Relaxed structures: ZrTi3O8

A uniaxial stress strained ZrTi3O8 along [010]. Positive strain is tensile. Indices refer to the conventional cell of the ordered crystal (Pm). The atoms and the rest of the lattice relaxed, so that the only stress is the imposed one.

ZrTi3O8 (Pm), relaxed in SG4 (VASP):
{"group": "Pm", "cell": {"a": 4.984, "b": 3.035, "c": 9.614, "beta": 91.01}, "sites": [["O", "1a", 0.2002, 0, 0.9551], ["O", "1a", 0.3028, 0, 0.4706], ["O", "1a", 0.6449, 0, 0.2801], ["O", "1a", 0.8474, 0, 0.7636], ["O", "1b", 0.1675, 0.5, 0.2353], ["O", "1b", 0.3457, 0.5, 0.7288], ["O", "1b", 0.6901, 0.5, 0.539], ["O", "1b", 0.8009, 0.5, 0.0184], ["Ti", "1a", 0.5479, 0, 0.6412], ["Ti", "1b", 0.056, 0.5, 0.8561], ["Ti", "1b", 0.4509, 0.5, 0.373], ["Zr", "1a", 0.9455, 0, 0.1389]]}

ZrTi3O8 (Pm), -2.4% uniaxial strain along [010], relaxed in r2SCAN (VASP):
{"group": "Pm", "cell": {"a": 4.993, "b": 2.977, "c": 9.631, "beta": 91.15}, "sites": [["O", "1a", 0.2117, 0, 0.9645], ["O", "1a", 0.2925, 0, 0.4789], ["O", "1a", 0.6099, 0, 0.2752], ["O", "1a", 0.883, 0, 0.7586], ["O", "1b", 0.1332, 0.5, 0.24], ["O", "1b", 0.3808, 0.5, 0.7348], ["O", "1b", 0.698, 0.5, 0.5311], ["O", "1b", 0.7944, 0.5, 0.0083], ["Ti", "1a", 0.5789, 0, 0.6406], ["Ti", "1b", 0.0869, 0.5, 0.8573], ["Ti", "1b", 0.419, 0.5, 0.3736], ["Zr", "1a", 0.9117, 0, 0.1371]]}

ZrTi3O8 (Pm), -2.4% uniaxial strain along [010], relaxed in PBEsol (VASP):
{"group": "Pm", "cell": {"a": 5.007, "b": 2.963, "c": 9.596, "beta": 91.08}, "sites": [["O", "1a", 0.2088, 0, 0.9633], ["O", "1a", 0.2943, 0, 0.4778], ["O", "1a", 0.6174, 0, 0.2764], ["O", "1a", 0.8762, 0, 0.7593], ["O", "1b", 0.1409, 0.5, 0.2389], ["O", "1b", 0.3739, 0.5, 0.734], ["O", "1b", 0.6968, 0.5, 0.5324], ["O", "1b", 0.7946, 0.5, 0.0096], ["Ti", "1a", 0.5734, 0, 0.6408], ["Ti", "1b", 0.0808, 0.5, 0.8568], ["Ti", "1b", 0.4249, 0.5, 0.3733], ["Zr", "1a", 0.9179, 0, 0.1375]]}

ZrTi3O8 (Pm), -2.4% uniaxial strain along [010], relaxed in SG4 (VASP):
{"group": "Pm", "cell": {"a": 5.026, "b": 2.962, "c": 9.605, "beta": 91.01}, "sites": [["O", "1a", 0.2062, 0, 0.9615], ["O", "1a", 0.2964, 0, 0.4763], ["O", "1a", 0.6241, 0, 0.2772], ["O", "1a", 0.8694, 0, 0.7602], ["O", "1b", 0.1479, 0.5, 0.2379], ["O", "1b", 0.3674, 0.5, 0.7329], ["O", "1b", 0.6951, 0.5, 0.5337], ["O", "1b", 0.7962, 0.5, 0.0116], ["Ti", "1a", 0.568, 0, 0.6411], ["Ti", "1b", 0.075, 0.5, 0.8564], ["Ti", "1b", 0.4304, 0.5, 0.373], ["Zr", "1a", 0.924, 0, 0.1382]]}

ZrTi3O8 (Pm), -1.2% uniaxial strain along [010], relaxed in r2SCAN (VASP):
{"group": "Pm", "cell": {"a": 4.971, "b": 3.014, "c": 9.621, "beta": 91.16}, "sites": [["O", "1a", 0.2105, 0, 0.9628], ["O", "1a", 0.2941, 0, 0.4775], ["O", "1a", 0.6139, 0, 0.2757], ["O", "1a", 0.8785, 0, 0.7592], ["O", "1b", 0.1365, 0.5, 0.2397], ["O", "1b", 0.3763, 0.5, 0.7341], ["O", "1b", 0.6969, 0.5, 0.5325], ["O", "1b", 0.7955, 0.5, 0.0102], ["Ti", "1a", 0.5744, 0, 0.6404], ["Ti", "1b", 0.083, 0.5, 0.8573], ["Ti", "1b", 0.4236, 0.5, 0.3737], ["Zr", "1a", 0.9168, 0, 0.1371]]}

ZrTi3O8 (Pm), -1.2% uniaxial strain along [010], relaxed in PBEsol (VASP):
{"group": "Pm", "cell": {"a": 4.987, "b": 2.999, "c": 9.599, "beta": 91.09}, "sites": [["O", "1a", 0.2067, 0, 0.9607], ["O", "1a", 0.2967, 0, 0.4754], ["O", "1a", 0.625, 0, 0.2774], ["O", "1a", 0.868, 0, 0.7605], ["O", "1b", 0.148, 0.5, 0.238], ["O", "1b", 0.3659, 0.5, 0.7326], ["O", "1b", 0.6949, 0.5, 0.5346], ["O", "1b", 0.7963, 0.5, 0.0124], ["Ti", "1a", 0.566, 0, 0.6407], ["Ti", "1b", 0.0739, 0.5, 0.8568], ["Ti", "1b", 0.4325, 0.5, 0.3733], ["Zr", "1a", 0.9261, 0, 0.1378]]}

ZrTi3O8 (Pm), -1.2% uniaxial strain along [010], relaxed in SG4 (VASP):
{"group": "Pm", "cell": {"a": 5.005, "b": 2.998, "c": 9.608, "beta": 91.0}, "sites": [["O", "1a", 0.2038, 0, 0.9587], ["O", "1a", 0.2991, 0, 0.4737], ["O", "1a", 0.6326, 0, 0.2784], ["O", "1a", 0.8603, 0, 0.7616], ["O", "1b", 0.1558, 0.5, 0.2369], ["O", "1b", 0.3584, 0.5, 0.7312], ["O", "1b", 0.693, 0.5, 0.536], ["O", "1b", 0.7982, 0.5, 0.0146], ["Ti", "1a", 0.5597, 0, 0.6411], ["Ti", "1b", 0.0671, 0.5, 0.8563], ["Ti", "1b", 0.4389, 0.5, 0.373], ["Zr", "1a", 0.9331, 0, 0.1385]]}

ZrTi3O8 (Pm), +1.2% uniaxial strain along [010], relaxed in r2SCAN (VASP):
{"group": "Pm", "cell": {"a": 4.927, "b": 3.087, "c": 9.662, "beta": 91.14}, "sites": [["O", "1a", 0.2026, 0, 0.9549], ["O", "1a", 0.3015, 0, 0.4703], ["O", "1a", 0.6433, 0, 0.2803], ["O", "1a", 0.8485, 0, 0.7639], ["O", "1b", 0.1651, 0.5, 0.2354], ["O", "1b", 0.3465, 0.5, 0.7284], ["O", "1b", 0.6908, 0.5, 0.5392], ["O", "1b", 0.8009, 0.5, 0.0187], ["Ti", "1a", 0.5484, 0, 0.6406], ["Ti", "1b", 0.0582, 0.5, 0.8567], ["Ti", "1b", 0.4498, 0.5, 0.3734], ["Zr", "1a", 0.9443, 0, 0.1382]]}

ZrTi3O8 (Pm), +1.2% uniaxial strain along [010], relaxed in PBEsol (VASP):
{"group": "Pm", "cell": {"a": 4.95, "b": 3.072, "c": 9.6, "beta": 91.09}, "sites": [["O", "1a", 0.2002, 0, 0.9543], ["O", "1a", 0.3037, 0, 0.4698], ["O", "1a", 0.6457, 0, 0.28], ["O", "1a", 0.846, 0, 0.7636], ["O", "1b", 0.1675, 0.5, 0.2356], ["O", "1b", 0.344, 0.5, 0.7286], ["O", "1b", 0.6896, 0.5, 0.5399], ["O", "1b", 0.8016, 0.5, 0.0192], ["Ti", "1a", 0.5455, 0, 0.6409], ["Ti", "1b", 0.0547, 0.5, 0.8563], ["Ti", "1b", 0.4535, 0.5, 0.3731], ["Zr", "1a", 0.948, 0, 0.1386]]}

ZrTi3O8 (Pm), +1.2% uniaxial strain along [010], relaxed in SG4 (VASP):
{"group": "Pm", "cell": {"a": 4.965, "b": 3.071, "c": 9.609, "beta": 90.99}, "sites": [["O", "1a", 0.1956, 0, 0.9512], ["O", "1a", 0.3074, 0, 0.4673], ["O", "1a", 0.6591, 0, 0.282], ["O", "1a", 0.8328, 0, 0.7657], ["O", "1b", 0.1811, 0.5, 0.2335], ["O", "1b", 0.3312, 0.5, 0.7261], ["O", "1b", 0.6866, 0.5, 0.5422], ["O", "1b", 0.8045, 0.5, 0.0226], ["Ti", "1a", 0.5338, 0, 0.6413], ["Ti", "1b", 0.0425, 0.5, 0.8559], ["Ti", "1b", 0.4652, 0.5, 0.3729], ["Zr", "1a", 0.9603, 0, 0.1393]]}

ZrTi3O8 (Pm), +2.4% uniaxial strain along [010], relaxed in r2SCAN (VASP):
{"group": "Pm", "cell": {"a": 4.914, "b": 3.123, "c": 9.638, "beta": 91.16}, "sites": [["O", "1a", 0.2004, 0, 0.9532], ["O", "1a", 0.3042, 0, 0.469], ["O", "1a", 0.6477, 0, 0.2804], ["O", "1a", 0.8432, 0, 0.7643], ["O", "1b", 0.1689, 0.5, 0.2354], ["O", "1b", 0.3412, 0.5, 0.7277], ["O", "1b", 0.6888, 0.5, 0.5406], ["O", "1b", 0.8033, 0.5, 0.0205], ["Ti", "1a", 0.5424, 0, 0.6407], ["Ti", "1b", 0.053, 0.5, 0.8566], ["Ti", "1b", 0.4559, 0.5, 0.3733], ["Zr", "1a", 0.9508, 0, 0.1384]]}

ZrTi3O8 (Pm), +2.4% uniaxial strain along [010], relaxed in PBEsol (VASP):
{"group": "Pm", "cell": {"a": 4.927, "b": 3.108, "c": 9.606, "beta": 91.01}, "sites": [["O", "1a", 0.192, 0, 0.9478], ["O", "1a", 0.311, 0, 0.4644], ["O", "1a", 0.6723, 0, 0.284], ["O", "1a", 0.8193, 0, 0.7679], ["O", "1b", 0.1939, 0.5, 0.2318], ["O", "1b", 0.3177, 0.5, 0.7234], ["O", "1b", 0.6839, 0.5, 0.5451], ["O", "1b", 0.8072, 0.5, 0.0261], ["Ti", "1a", 0.5203, 0, 0.6413], ["Ti", "1b", 0.03, 0.5, 0.8558], ["Ti", "1b", 0.4786, 0.5, 0.373], ["Zr", "1a", 0.9738, 0, 0.1394]]}

ZrTi3O8 (Pm), +2.4% uniaxial strain along [010], relaxed in SG4 (VASP):
{"group": "Pm", "cell": {"a": 4.946, "b": 3.107, "c": 9.59, "beta": 90.95}, "sites": [["O", "1a", 0.1895, 0, 0.9465], ["O", "1a", 0.3131, 0, 0.4636], ["O", "1a", 0.6772, 0, 0.2845], ["O", "1a", 0.8141, 0, 0.7686], ["O", "1b", 0.1989, 0.5, 0.2312], ["O", "1b", 0.3129, 0.5, 0.7225], ["O", "1b", 0.6823, 0.5, 0.5459], ["O", "1b", 0.8092, 0.5, 0.0275], ["Ti", "1a", 0.5153, 0, 0.6416], ["Ti", "1b", 0.0247, 0.5, 0.8555], ["Ti", "1b", 0.4837, 0.5, 0.3729], ["Zr", "1a", 0.9792, 0, 0.1398]]}

ZrTi3O8 (Pm), +2.4% uniaxial strain along [010], other dimensions held, relaxed in r2SCAN (VASP):
{"group": "Pm", "cell": {"a": 4.951, "b": 3.123, "c": 9.621, "beta": 91.21}, "sites": [["O", "1a", 0.1982, 0, 0.9528], ["O", "1a", 0.3065, 0, 0.4686], ["O", "1a", 0.6487, 0, 0.28], ["O", "1a", 0.8421, 0, 0.7641], ["O", "1b", 0.17, 0.5, 0.2356], ["O", "1b", 0.3402, 0.5, 0.7279], ["O", "1b", 0.6867, 0.5, 0.541], ["O", "1b", 0.8053, 0.5, 0.0209], ["Ti", "1a", 0.5412, 0, 0.6412], ["Ti", "1b", 0.0518, 0.5, 0.8561], ["Ti", "1b", 0.4574, 0.5, 0.3728], ["Zr", "1a", 0.952, 0, 0.139]]}

ZrTi3O8 (Pm), +2.4% uniaxial strain along [010], other dimensions held, relaxed in PBEsol (VASP):
{"group": "Pm", "cell": {"a": 4.961, "b": 3.108, "c": 9.632, "beta": 91.06}, "sites": [["O", "1a", 0.1897, 0, 0.9473], ["O", "1a", 0.3134, 0, 0.4637], ["O", "1a", 0.6734, 0, 0.2839], ["O", "1a", 0.8181, 0, 0.7678], ["O", "1b", 0.1948, 0.5, 0.2318], ["O", "1b", 0.3166, 0.5, 0.7235], ["O", "1b", 0.6812, 0.5, 0.5457], ["O", "1b", 0.8097, 0.5, 0.0266], ["Ti", "1a", 0.5206, 0, 0.6416], ["Ti", "1b", 0.0305, 0.5, 0.8555], ["Ti", "1b", 0.4784, 0.5, 0.3727], ["Zr", "1a", 0.9736, 0, 0.1399]]}

ZrTi3O8 (Pm), +2.4% uniaxial strain along [010], other dimensions held, relaxed in SG4 (VASP):
{"group": "Pm", "cell": {"a": 4.984, "b": 3.107, "c": 9.614, "beta": 90.99}, "sites": [["O", "1a", 0.1877, 0, 0.9466], ["O", "1a", 0.315, 0, 0.4633], ["O", "1a", 0.6758, 0, 0.2839], ["O", "1a", 0.8153, 0, 0.768], ["O", "1b", 0.1973, 0.5, 0.2316], ["O", "1b", 0.3142, 0.5, 0.7232], ["O", "1b", 0.6799, 0.5, 0.546], ["O", "1b", 0.8114, 0.5, 0.0274], ["Ti", "1a", 0.5181, 0, 0.6419], ["Ti", "1b", 0.0275, 0.5, 0.8553], ["Ti", "1b", 0.481, 0.5, 0.3725], ["Zr", "1a", 0.9767, 0, 0.1403]]}
